Relaxed structures: MgSnSi2O6

The Mg and Sn atoms of MgSnSi2O6 were arranged in different patterns on the sites that they share. All patterns used one cell of 20 atoms with 4 of these sites, and the atoms and the lattice relaxed.

MgSnSi2O6 (R3), R3 order with 100% unlike pairs, relaxed in r2SCAN+rVV10 (VASP):
{"group": "R3", "cell": {"a": 4.726, "c": 19.859}, "sites": [["Mg", "3a", 0, 0, 0.4161], ["O", "9b", 0.0363, 0.7029, 0.8804], ["O", "9b", 0.046, 0.3337, 0.7816], ["Si", "3a", 0, 0, 0.1627], ["Si", "3a", 0, 0, 0.8293], ["Sn", "3a", 0, 0, 0.6059]]}

MgSnSi2O6 (R3), R3 order with 100% unlike pairs, relaxed in rev-vdW-DF2 (VASP):
{"group": "R3", "cell": {"a": 4.779, "c": 19.938}, "sites": [["Mg", "3a", 0, 0, 0.5813], ["O", "9b", 0.0001, 0.6296, 0.4532], ["O", "9b", 0.0002, 0.3814, 0.5525], ["Si", "3a", 0, 0, 0.1708], ["Si", "3a", 0, 0, 0.8375], ["Sn", "3a", 0, 0, 0.3935]]}

MgSnSi2O6 (R-3), R3 order with 75% unlike pairs, unstable to distortion according to a learned potential, relaxed in rev-vdW-DF2 (VASP):
{"group": "R-3", "cell": {"a": 4.789, "c": 38.006}, "sites": [["Mg", "6c", 0, 0, 0.4585], ["O", "18f", 0.0002, 0.379, 0.4737], ["O", "18f", 0.0005, 0.6249, 0.0259], ["Si", "6c", 0, 0, 0.1667], ["Si", "6c", 0, 0, 0.3332], ["Sn", "6c", 0, 0, 0.0577]]}

MgSnSi2O6 (R-3), R3 order with 25% unlike pairs, relaxed in r2SCAN+rVV10 (VASP):
{"group": "R-3", "cell": {"a": 4.708, "c": 34.353}, "sites": [["Mg", "6c", 0, 0, 0.1775], ["O", "18f", 0.0032, 0.6321, 0.2608], ["O", "18f", 0.0089, 0.6281, 0.7967], ["Si", "6c", 0, 0, 0.099], ["Si", "6c", 0, 0, 0.4361], ["Sn", "6c", 0, 0, 0.2963]]}

MgSnSi2O6 (R-3), R3 order with 25% unlike pairs, relaxed in rev-vdW-DF2 (VASP):
{"group": "R-3", "cell": {"a": 4.753, "c": 34.828}, "sites": [["Mg", "6c", 0, 0, 0.1778], ["O", "18f", 0.0034, 0.3732, 0.2603], ["O", "18f", 0.0092, 0.3812, 0.797], ["Si", "6c", 0, 0, 0.0994], ["Si", "6c", 0, 0, 0.4366], ["Sn", "6c", 0, 0, 0.2954]]}
